Computed properties of SiGeAs2O (P21)

SiGeAs2O was modelled from Si2P2O (Cmc21; itself made from Si2N2O by substitution) by replacing P by As, then replacing 50% of the Si by Ge in an ordered pattern.

Method
PBEsol: plane-wave DFT (VASP), gave the structure
HSE06: hybrid DFT (VASP), at the PBEsol geometry
MACE-MPA-0: machine-learned potential, relaxed for itself

Computing times, on virtual CPUs of a shared server
Method | k-points | One run
PBEsol (VASP) | 5×5×4 | 4.6 min on 1 CPU
mBJ (VASP) | 5×5×4 | 3.6 min on 2 CPUs
HSE06 (VASP) | 3×3×3 | 3.8 min on 6 CPUs
MACE-MPA-0 | n/a | under 1 s on 1 CPU
One run is the wall time to compute the 10-atom cell from scratch, at fixed geometry with those k-points, plus any analysis of its bands, orbitals and charges, which differs between methods.

The HSE06 k-mesh misses a band edge, which was reached by a step of 0.21 eV along the PBEsol bands. In PBEsol, the conduction edge lies off the points of symmetry and was only roughly located, which at times puts the electron mass 10% or more off. In PBEsol, the valence edge lies off the points of symmetry and was only roughly located, which at times puts the hole mass 10% or more off.

Properties
Property | Method and value
Band gap (eV) | PBEsol gives 0.63, HSE06 gives 1.30
Formation energy (eV/atom) | PBEsol gives −0.541, MACE-MPA-0 gives −0.584
Volume per atom (Å³) | PBEsol gives 20.33, MACE-MPA-0 gives 21.80
Bulk modulus (GPa) | MACE-MPA-0 gives 30
Harmonic-mean electron mass (m_e) | PBEsol gives 0.313
Harmonic-mean hole mass (m_e) | PBEsol gives 0.50

In PBEsol the gap is indirect; the valence edge is mainly As p.

Stability
At 0 K, MACE-MPA-0 finds no imaginary vibration in a supercell of 80 atoms. Its PBEsol energy of mixing from Si2As2O and Ge2As2O in the Cmc21 structure is −7 meV/atom.

Structure
Monoclinic, P21 (No. 4), with a = 6.038 Å, b = 6.092 Å, c = 6.242 Å, β = 117.7°
O 2a (0.273, 0.829, 0.248)
Si 2a (0.309, 0.746, 0.014)
Ge 2a (0.019, 0.740, 0.315)
As 2a (0.353, 0.356, 0.053), 2a (0.064, 0.336, 0.347)

Si has 3 As at 2.36 to 2.40 and 1 O at 1.65 Å; Ge has 3 As at 2.45 to 2.48 and 1 O at 1.85 Å.